Relaxed structures: AuCuNiSn

In AuCuNiSn, every Au atom was replaced by Co, Pd or In. Each began in the structure of AuCuNiSn, and the atoms and the lattice relaxed within its symmetry.

InCuNiSn (F-43m), held on the lattice of AuCuNiSn, spin-polarized, relaxed in PBEsol (GPAW):
{"group": "F-43m", "cell": {"a": 6.231}, "sites": [["Cu", "4c", 0.25, 0.25, 0.25], ["In", "4d", 0.25, 0.25, 0.75], ["Ni", "4b", 0, 0, 0.5], ["Sn", "4a", 0, 0, 0]]}
